Relaxed structures: Y3Co7Pt2

In Y3Co7Pt2, every Pt atom was replaced by Cu, Ru or Au. Each began in the structure of Y3Co7Pt2, and the atoms and the lattice relaxed within its symmetry.

Y3Co7Pt2 (R-3m), spin-polarized, relaxed in r2SCAN:
{"group": "R-3m", "cell": {"a": 5.059, "c": 25.243}, "sites": [["Co", "3b", 0, 0, 0.5], ["Co", "18h", 0.0108, 0.5054, 0.0854], ["Pt", "6c", 0, 0, 0.3303], ["Y", "3a", 0, 0, 0], ["Y", "6c", 0, 0, 0.1406]]}

Y3Co7Pt2 (R-3m), spin-polarized, relaxed in HSE06:
{"group": "R-3m", "cell": {"a": 5.118, "c": 26.274}, "sites": [["Co", "3b", 0, 0, 0.5], ["Co", "18h", 0.0151, 0.5076, 0.0836], ["Pt", "6c", 0, 0, 0.3291], ["Y", "3a", 0, 0, 0], ["Y", "6c", 0, 0, 0.1418]]}

Y3Co7Cu2 (R-3m), spin-polarized, relaxed in PBEsol:
{"group": "R-3m", "cell": {"a": 4.882, "c": 24.438}, "sites": [["Co", "3b", 0, 0, 0.5], ["Co", "18h", 0.0004, 0.5002, 0.9174], ["Cu", "6c", 0, 0, 0.3336], ["Y", "3a", 0, 0, 0], ["Y", "6c", 0, 0, 0.1397]]}

Y3Co7Cu2 (R-3m), spin-polarized, relaxed in HSE06 (doubtful):
{"group": "R-3m", "cell": {"a": 4.983, "c": 27.071}, "sites": [["Co", "3b", 0, 0, 0.5], ["Co", "18h", 0.0019, 0.501, 0.0794], ["Cu", "6c", 0, 0, 0.3325], ["Y", "3a", 0, 0, 0], ["Y", "6c", 0, 0, 0.1387]]}

Y3Co7Ru2 (R-3m), spin-polarized, relaxed in PBEsol:
{"group": "R-3m", "cell": {"a": 4.931, "c": 24.37}, "sites": [["Co", "3b", 0, 0, 0.5], ["Co", "18h", 0.0021, 0.5011, 0.0836], ["Ru", "6c", 0, 0, 0.333], ["Y", "3a", 0, 0, 0], ["Y", "6c", 0, 0, 0.1393]]}

Y3Co7Ru2 (R-3m), spin-polarized, relaxed in HSE06:
{"group": "R-3m", "cell": {"a": 5.355, "c": 23.753}, "sites": [["Co", "3b", 0, 0, 0.5], ["Co", "18h", 0.0046, 0.5023, 0.0851], ["Ru", "6c", 0, 0, 0.3334], ["Y", "3a", 0, 0, 0], ["Y", "6c", 0, 0, 0.1422]]}

Y3Co7Au2 (R-3m), spin-polarized, relaxed in PBEsol:
{"group": "R-3m", "cell": {"a": 5.015, "c": 24.977}, "sites": [["Au", "6c", 0, 0, 0.3336], ["Co", "3b", 0, 0, 0.5], ["Co", "18h", 0.0018, 0.5009, 0.9125], ["Y", "3a", 0, 0, 0], ["Y", "6c", 0, 0, 0.1398]]}

Y3Co7Au2 (R-3m), spin-polarized, relaxed in HSE06 (doubtful):
{"group": "R-3m", "cell": {"a": 5.086, "c": 27.657}, "sites": [["Au", "6c", 0, 0, 0.3323], ["Co", "3b", 0, 0, 0.5], ["Co", "18h", 0.0028, 0.5014, 0.0834], ["Y", "3a", 0, 0, 0], ["Y", "6c", 0, 0, 0.1408]]}

Y3Co7Cu2 (R-3m), held on the lattice of Y3Co7Pt2, spin-polarized, relaxed in r2SCAN:
{"group": "R-3m", "cell": {"a": 5.058, "c": 25.245}, "sites": [["Co", "3b", 0, 0, 0.5], ["Co", "18h", 0.0036, 0.5018, 0.0818], ["Cu", "6c", 0, 0, 0.3326], ["Y", "3a", 0, 0, 0], ["Y", "6c", 0, 0, 0.1394]]}

Y3Co7Cu2 (R-3m), held on the lattice of Y3Co7Pt2, spin-polarized, relaxed in PBEsol:
{"group": "R-3m", "cell": {"a": 4.987, "c": 24.772}, "sites": [["Co", "3b", 0, 0, 0.5], ["Co", "18h", 0.0005, 0.5002, 0.0826], ["Cu", "6c", 0, 0, 0.3334], ["Y", "3a", 0, 0, 0], ["Y", "6c", 0, 0, 0.1395]]}

Y3Co7Cu2 (R-3m), held on the lattice of Y3Co7Pt2, spin-polarized, relaxed in HSE06 (doubtful):
{"group": "R-3m", "cell": {"a": 5.118, "c": 26.271}, "sites": [["Co", "3b", 0, 0, 0.5], ["Co", "18h", 0.002, 0.501, 0.0799], ["Cu", "6c", 0, 0, 0.3325], ["Y", "3a", 0, 0, 0], ["Y", "6c", 0, 0, 0.1397]]}
